Crystal record: SrNi2Si2 (I4/mmm)

This crystal was built from SrCu2Si2 (I4/mmm) by replacing Cu by Ni.

Method
Structure relaxed by r2SCAN in our DFT code. Relaxed separately: PBEsol (our DFT code).

Computing times, on virtual CPUs of a shared AMD EPYC server
Method | k-points | One run
r2SCAN (our DFT code) | 10×10×10 | 38 s on 1 CPU
PBEsol (our DFT code) | 10×10×10 | 28 s on 1 CPU
HLE17 (VASP) | 10×10×10 | not given
rSCAN (GPAW) | 10×10×10 | not given
HSE06 (our DFT code) | 8×8×8 | 35 s on 4 CPUs
HSE12s (our DFT code) | 8×8×8 | 44 s on 4 CPUs
PBEsol+DMFT (w2dynamics) | 12×12×12 | not given
One run is the wall time to compute the 5-atom cell from scratch, at fixed geometry with those k-points, plus any analysis of its bands, orbitals and charges, which differs between methods. DMFT's k-points and times are for primitive cells, which can have fewer atoms, and one run covers its bands and all the iterations of its loop.

The properties listed below are for a state with no moment on Ni. The plasma energy is the unscreened one, from the bands' slopes on the Fermi surface, which was sampled on a fine grid of its own, and not on the k-mesh. It is not the plasmon's energy, which is shifted by transitions between bands. Among metals that have been measured, Drude fits to optical data mostly come within 10% of such values for simple and noble metals. They are up to about 40% lower for transition metals and their compounds, and lower still for strongly correlated ones. The mean over directions is a root mean square. The resistivity is only the part that phonons cause in a perfect, ordered crystal, by the Boltzmann equation with harmonic phonons and no thermal expansion. In tests, half of 74 compounds measured 1.1 to 2 times r2SCAN's value, or 1.2 to 2.1 times PBEsol's, in part from their defects. A quarter measured more, carbides often several times as much, and a few about a third less than was computed. The mean over directions is the inverse of the mean conductivity, and is near a polycrystal's value.

Structure
The crystal is tetragonal, I4/mmm (No. 139), with a = 4.049 Å, c = 10.215 Å. Its sites are Si 4e (0, 0, 0.3553); Ni 4d (0, 1/2, 1/4); Sr 2a (0, 0, 0).

Properties
Property | r2SCAN | PBEsol
Formation energy (eV/atom) | −0.565 | −0.608
Volume per atom (Å³) | 16.74 | 16.14
Resistivity from phonons at 300 K (mean over directions), in μΩ cm | n/a | 23.4
Drude plasma energy (mean over directions), in eV | 5.43 | 5.35

It has no band gap in r2SCAN. It has none in HSE06 or HSE12s either. Dynamical mean-field theory (PBEsol+DMFT in w2dynamics; U = 8.5 eV and J = 0.93 eV on Ni d) describes the paramagnet at 600 K. Such results depend on U and J. The paramagnet is a Fermi liquid. It has a mass enhancement of 1.2 and no large unscreened d moment.

Stability
At 0 K, r2SCAN finds an imaginary vibration in a supercell of 320 atoms, which may only come from too few k-points, though PBEsol finds no imaginary vibration in a supercell of 320 atoms.